Relaxed structures: MoTe2

A uniaxial stress strained MoTe2 along [1-100]. Positive strain is tensile. The atoms and the rest of the lattice relaxed, so that the only stress is the imposed one.

MoTe2 (P63/mmc), -0.5% uniaxial strain along [1-100], relaxed in r2SCAN+rVV10 (our DFT code):
{"group": "Cmcm", "cell": {"a": 3.546, "b": 6.104, "c": 14.196}, "sites": [["Mo", "4c", 0, 0.3334, 0.75], ["Te", "8f", 0, 0.3328, 0.1234]]}

MoTe2 (P63/mmc), -0.5% uniaxial strain along [1-100], relaxed in rVV10 (our DFT code):
{"group": "Cmcm", "cell": {"a": 3.603, "b": 6.202, "c": 14.237}, "sites": [["Mo", "4c", 0, 0.3336, 0.75], ["Te", "8f", 0, 0.3326, 0.1217]]}

MoTe2 (P63/mmc), -0.5% uniaxial strain along [1-100], relaxed in LDA (VASP):
{"group": "Cmcm", "cell": {"a": 3.481, "b": 5.992, "c": 13.798}, "sites": [["Mo", "4c", 0, 0.3333, 0.75], ["Te", "8f", 0, 0.3329, 0.1194]]}

MoTe2 (P63/mmc), -1% uniaxial strain along [1-100], relaxed in r2SCAN+rVV10 (our DFT code):
{"group": "Cmcm", "cell": {"a": 3.551, "b": 6.073, "c": 14.21}, "sites": [["Mo", "4c", 0, 0.3334, 0.75], ["Te", "8f", 0, 0.3323, 0.1234]]}

MoTe2 (P63/mmc), -1% uniaxial strain along [1-100], relaxed in rVV10 (our DFT code):
{"group": "Cmcm", "cell": {"a": 3.608, "b": 6.17, "c": 14.252}, "sites": [["Mo", "4c", 0, 0.3335, 0.75], ["Te", "8f", 0, 0.3322, 0.1216]]}

MoTe2 (P63/mmc), -1% uniaxial strain along [1-100], relaxed in LDA (VASP):
{"group": "Cmcm", "cell": {"a": 3.485, "b": 5.962, "c": 13.815}, "sites": [["Mo", "4c", 0, 0.3332, 0.75], ["Te", "8f", 0, 0.3325, 0.1193]]}

MoTe2 (P63/mmc), -1.5% uniaxial strain along [1-100], relaxed in r2SCAN+rVV10 (our DFT code):
{"group": "Cmcm", "cell": {"a": 3.556, "b": 6.043, "c": 14.223}, "sites": [["Mo", "4c", 0, 0.3335, 0.75], ["Te", "8f", 0, 0.3317, 0.1233]]}

MoTe2 (P63/mmc), -1.5% uniaxial strain along [1-100], relaxed in rVV10 (our DFT code):
{"group": "Cmcm", "cell": {"a": 3.613, "b": 6.139, "c": 14.266}, "sites": [["Mo", "4c", 0, 0.3336, 0.75], ["Te", "8f", 0, 0.3316, 0.1216]]}

MoTe2 (P63/mmc), -1.5% uniaxial strain along [1-100], relaxed in LDA (VASP):
{"group": "Cmcm", "cell": {"a": 3.489, "b": 5.932, "c": 13.829}, "sites": [["Mo", "4c", 0, 0.3329, 0.75], ["Te", "8f", 0, 0.3322, 0.1193]]}

MoTe2 (P63/mmc), -1.5% uniaxial strain along [1-100], other dimensions held, relaxed in r2SCAN+rVV10 (our DFT code):
{"group": "Cmcm", "cell": {"a": 3.542, "b": 6.043, "c": 14.172}, "sites": [["Mo", "4c", 0, 0.3335, 0.75], ["Te", "8f", 0, 0.332, 0.1227]]}

MoTe2 (P63/mmc), -1.5% uniaxial strain along [1-100], other dimensions held, relaxed in rVV10 (our DFT code):
{"group": "Cmcm", "cell": {"a": 3.599, "b": 6.139, "c": 14.221}, "sites": [["Mo", "4c", 0, 0.3335, 0.75], ["Te", "8f", 0, 0.332, 0.1211]]}

MoTe2 (P63/mmc), -1.5% uniaxial strain along [1-100], other dimensions held, relaxed in LDA (VASP):
{"group": "Cmcm", "cell": {"a": 3.477, "b": 5.932, "c": 13.784}, "sites": [["Mo", "4c", 0, 0.3331, 0.75], ["Te", "8f", 0, 0.3323, 0.1187]]}
